Orthorhombic TaMoCSn from first principles

TaMoCSn was derived from GeSiCSn (Pmm2; itself made from SiC by substitution) by replacing Si by Mo, then replacing Ge by Ta.

How was it computed?
Structure relaxed by PBEsol in the program GPAW. Relaxed separately: the machine-learned potential PET-OMAD-S.

Computing times, on virtual CPUs of a shared server
Method | k-points | One run
PBEsol (GPAW) | 12×11×7 | 2.3 min on 4 CPUs
PET-OMAD-S | n/a | under 1 s on 1 CPU
One run is the wall time to compute the 4-atom cell from scratch, at fixed geometry with those k-points, plus any analysis of its bands, orbitals and charges, which differs between methods.

The cell's proportions changed by 45% as it relaxed. A machine-learned potential finds that this structure, once disturbed, distorts and gains at least 622 meV per atom. The density of states is a broadened average over interpolated bands, and can be 20% or more from the value at the Fermi level itself. The formation energy's elemental references include diamond-cubic C. The Fermi velocity is from interpolated bands, which at times puts it 10 to 20% too low.

Where are the atoms?
Orthorhombic, Pmm2 (No. 25), with a = 3.023 Å, b = 3.165 Å, c = 7.375 Å
C 1d (1/2, 1/2, 0.521)
Mo 1b (0, 1/2, 0.692)
Ta 1a (0, 0, 0.976)
Sn 1c (1/2, 0, 0.310)

What does the calculation predict?
Property | Method and value
Formation energy (eV/atom) | PBEsol gives 0.835, PET-OMAD-S gives 0.884
Volume per atom (Å³) | PBEsol gives 17.64, PET-OMAD-S gives 17.74
Density of states at E_F (states/eV per atom) | PBEsol gives 0.51
Mean Fermi velocity (10⁵ m/s) | PBEsol gives 3.7

It has no band gap in PBEsol, and the states at the Fermi level are mainly Mo d and Ta d.

What is known of its stability?
At 0 K, PET-OMAD-S finds it unstable, with imaginary vibration at the zone centre (down to 65i cm⁻¹). In PBEsol it is unstable against its elements.